Relaxed structures: VRu

Hydrostatic pressure was applied to VRu. The atoms and the lattice relaxed at each pressure.

VRu (Pm-3m), relaxed in BLYP (VASP):
{"group": "Pm-3m", "cell": {"a": 3.046}, "sites": [["Ru", "1b", 0.5, 0.5, 0.5], ["V", "1a", 0, 0, 0]]}

VRu (Pm-3m), relaxed in MS-PBEl (VASP):
{"group": "Pm-3m", "cell": {"a": 2.991}, "sites": [["Ru", "1b", 0.5, 0.5, 0.5], ["V", "1a", 0, 0, 0]]}

VRu (Pm-3m), relaxed in HISS (our DFT code):
{"group": "Pm-3m", "cell": {"a": 2.961}, "sites": [["Ru", "1b", 0.5, 0.5, 0.5], ["V", "1a", 0, 0, 0]]}

VRu (Pm-3m), relaxed in vdW-DF-cx (SIESTA):
{"group": "Pm-3m", "cell": {"a": 2.983}, "sites": [["Ru", "1b", 0.5, 0.5, 0.5], ["V", "1a", 0, 0, 0]]}

VRu (Pm-3m), at 4 GPa, relaxed in r2SCAN (our DFT code):
{"group": "Pm-3m", "cell": {"a": 2.972}, "sites": [["Ru", "1b", 0.5, 0.5, 0.5], ["V", "1a", 0, 0, 0]]}

VRu (Pm-3m), at 4 GPa, relaxed in PBEsol (our DFT code):
{"group": "Pm-3m", "cell": {"a": 2.957}, "sites": [["Ru", "1b", 0.5, 0.5, 0.5], ["V", "1a", 0, 0, 0]]}

VRu (Pm-3m), at 4 GPa, relaxed in BLYP (VASP):
{"group": "Pm-3m", "cell": {"a": 3.028}, "sites": [["Ru", "1b", 0.5, 0.5, 0.5], ["V", "1a", 0, 0, 0]]}

VRu (Pm-3m), at 4 GPa, relaxed in MS-PBEl (VASP):
{"group": "Pm-3m", "cell": {"a": 2.976}, "sites": [["Ru", "1b", 0.5, 0.5, 0.5], ["V", "1a", 0, 0, 0]]}

VRu (Pm-3m), at 4 GPa, relaxed in HSE06 (our DFT code):
{"group": "Pm-3m", "cell": {"a": 2.956}, "sites": [["Ru", "1b", 0.5, 0.5, 0.5], ["V", "1a", 0, 0, 0]]}

VRu (Pm-3m), at 4 GPa, relaxed in HISS (our DFT code):
{"group": "Pm-3m", "cell": {"a": 2.948}, "sites": [["Ru", "1b", 0.5, 0.5, 0.5], ["V", "1a", 0, 0, 0]]}

VRu (Pm-3m), at 4 GPa, relaxed in vdW-DF-cx (SIESTA):
{"group": "Pm-3m", "cell": {"a": 2.968}, "sites": [["Ru", "1b", 0.5, 0.5, 0.5], ["V", "1a", 0, 0, 0]]}

VRu (Pm-3m), at 8 GPa, relaxed in r2SCAN (our DFT code):
{"group": "Pm-3m", "cell": {"a": 2.959}, "sites": [["Ru", "1b", 0.5, 0.5, 0.5], ["V", "1a", 0, 0, 0]]}

VRu (Pm-3m), at 8 GPa, relaxed in PBEsol (our DFT code):
{"group": "Pm-3m", "cell": {"a": 2.944}, "sites": [["Ru", "1b", 0.5, 0.5, 0.5], ["V", "1a", 0, 0, 0]]}

VRu (Pm-3m), at 8 GPa, relaxed in BLYP (VASP):
{"group": "Pm-3m", "cell": {"a": 3.012}, "sites": [["Ru", "1b", 0.5, 0.5, 0.5], ["V", "1a", 0, 0, 0]]}

VRu (Pm-3m), at 8 GPa, relaxed in MS-PBEl (VASP):
{"group": "Pm-3m", "cell": {"a": 2.961}, "sites": [["Ru", "1b", 0.5, 0.5, 0.5], ["V", "1a", 0, 0, 0]]}

VRu (Pm-3m), at 8 GPa, relaxed in HSE06 (our DFT code):
{"group": "Pm-3m", "cell": {"a": 2.943}, "sites": [["Ru", "1b", 0.5, 0.5, 0.5], ["V", "1a", 0, 0, 0]]}

VRu (Pm-3m), at 8 GPa, relaxed in HISS (our DFT code):
{"group": "Pm-3m", "cell": {"a": 2.936}, "sites": [["Ru", "1b", 0.5, 0.5, 0.5], ["V", "1a", 0, 0, 0]]}

VRu (Pm-3m), at 8 GPa, relaxed in vdW-DF-cx (SIESTA):
{"group": "Pm-3m", "cell": {"a": 2.956}, "sites": [["Ru", "1b", 0.5, 0.5, 0.5], ["V", "1a", 0, 0, 0]]}

VRu (Pm-3m), at 12 GPa, relaxed in r2SCAN (our DFT code):
{"group": "Pm-3m", "cell": {"a": 2.946}, "sites": [["Ru", "1b", 0.5, 0.5, 0.5], ["V", "1a", 0, 0, 0]]}

VRu (Pm-3m), at 12 GPa, relaxed in PBEsol (our DFT code):
{"group": "Pm-3m", "cell": {"a": 2.931}, "sites": [["Ru", "1b", 0.5, 0.5, 0.5], ["V", "1a", 0, 0, 0]]}

VRu (Pm-3m), at 12 GPa, relaxed in BLYP (VASP):
{"group": "Pm-3m", "cell": {"a": 2.997}, "sites": [["Ru", "1b", 0.5, 0.5, 0.5], ["V", "1a", 0, 0, 0]]}

VRu (Pm-3m), at 12 GPa, relaxed in MS-PBEl (VASP):
{"group": "Pm-3m", "cell": {"a": 2.948}, "sites": [["Ru", "1b", 0.5, 0.5, 0.5], ["V", "1a", 0, 0, 0]]}

VRu (Pm-3m), at 12 GPa, relaxed in HSE06 (our DFT code):
{"group": "Pm-3m", "cell": {"a": 2.932}, "sites": [["Ru", "1b", 0.5, 0.5, 0.5], ["V", "1a", 0, 0, 0]]}

VRu (Pm-3m), at 12 GPa, relaxed in HISS (our DFT code):
{"group": "Pm-3m", "cell": {"a": 2.924}, "sites": [["Ru", "1b", 0.5, 0.5, 0.5], ["V", "1a", 0, 0, 0]]}

VRu (Pm-3m), at 12 GPa, relaxed in vdW-DF-cx (SIESTA):
{"group": "Pm-3m", "cell": {"a": 2.944}, "sites": [["Ru", "1b", 0.5, 0.5, 0.5], ["V", "1a", 0, 0, 0]]}

VRu (Pm-3m), at 16 GPa, relaxed in r2SCAN (our DFT code):
{"group": "Pm-3m", "cell": {"a": 2.934}, "sites": [["Ru", "1b", 0.5, 0.5, 0.5], ["V", "1a", 0, 0, 0]]}

VRu (Pm-3m), at 16 GPa, relaxed in PBEsol (our DFT code):
{"group": "Pm-3m", "cell": {"a": 2.92}, "sites": [["Ru", "1b", 0.5, 0.5, 0.5], ["V", "1a", 0, 0, 0]]}

VRu (Pm-3m), at 16 GPa, relaxed in BLYP (VASP):
{"group": "Pm-3m", "cell": {"a": 2.983}, "sites": [["Ru", "1b", 0.5, 0.5, 0.5], ["V", "1a", 0, 0, 0]]}

VRu (Pm-3m), at 16 GPa, relaxed in MS-PBEl (VASP):
{"group": "Pm-3m", "cell": {"a": 2.936}, "sites": [["Ru", "1b", 0.5, 0.5, 0.5], ["V", "1a", 0, 0, 0]]}

VRu (Pm-3m), at 16 GPa, relaxed in HSE06 (our DFT code):
{"group": "Pm-3m", "cell": {"a": 2.921}, "sites": [["Ru", "1b", 0.5, 0.5, 0.5], ["V", "1a", 0, 0, 0]]}

VRu (Pm-3m), at 16 GPa, relaxed in HISS (our DFT code):
{"group": "Pm-3m", "cell": {"a": 2.914}, "sites": [["Ru", "1b", 0.5, 0.5, 0.5], ["V", "1a", 0, 0, 0]]}

VRu (Pm-3m), at 16 GPa, relaxed in vdW-DF-cx (SIESTA):
{"group": "Pm-3m", "cell": {"a": 2.93}, "sites": [["Ru", "1b", 0.5, 0.5, 0.5], ["V", "1a", 0, 0, 0]]}
